Computed properties of Ti10Mn8FeCu (I4/mmm)

Ti10Mn8FeCu was modelled from Ti5Mn4Fe (P4/mmm) by replacing 50% of the Fe by Ru in an ordered pattern, then replacing Ru by Cu.

How was it computed?
Structure relaxed by PBEsol in a DFT program. Relaxed separately: the machine-learned potential MACE-MPA-0.

Computing times, on virtual CPUs of a shared AMD EPYC server
Method | k-points | One run
PBEsol | 7×7×7 | 1.9 min on 1 CPU
r2SCAN | 7×7×7 | 69 s on 2 CPUs
MACE-MPA-0 | n/a | under 1 s on 1 CPU
One run is the wall time to compute the 20-atom cell from scratch, at fixed geometry with those k-points, plus any analysis of its bands, orbitals and charges, which differs between methods.

PBEsol: This metal's shear constants change too much with the k-mesh or smearing to give. The properties listed below are for a state with no moment on Fe or Mn. The formation energy's elemental references include antiferromagnetic fcc Mn. The density of states is a broadened average over interpolated bands, and can be 20% or more from the value at the Fermi level itself.

Where are the atoms?
The crystal is tetragonal (I4/mmm). Its primitive cell in POSCAR format:
Ti10Mn8FeCu
1.0
-2.9451 2.9451 0
-2.9451 -2.9451 0
2.9451 0 14.7271
Ti Mn Cu Fe
10 8 1 1
Direct
0 0 0
0.5 0.5 0
0.0997 0.0997 0.1993
0.5997 0.5997 0.1993
0.4003 0.4003 0.8007
0.9003 0.9003 0.8007
0.1977 0.1977 0.3955
0.6977 0.6977 0.3955
0.3023 0.3023 0.6045
0.8023 0.8023 0.6045
0.0497 0.5497 0.0994
0.5496 0.0496 0.0992
0.4503 0.9503 0.9006
0.9504 0.4504 0.9008
0.15 0.65 0.3001
0.6502 0.1502 0.3005
0.35 0.85 0.6999
0.8498 0.3498 0.6995
0.25 0.75 0.5
0.75 0.25 0.5

What does the calculation predict?
Method | Formation energy (eV/atom) | Volume per atom (Å³) | Bulk modulus (GPa) | Density of states within 0.4 eV of E_F (states/eV per atom)
PBEsol | −0.288 | 12.77 | 194 | 1.06
MACE-MPA-0 | −0.289 | 13.30 | 161 | n/a

It has no band gap in PBEsol, and the states at the Fermi level are mainly Mn d. r2SCAN in a DFT program disagrees on the formation energy, giving −0.089 eV/atom.

What is known of its stability?
At 0 K, PBEsol finds no imaginary vibration at the zone centre.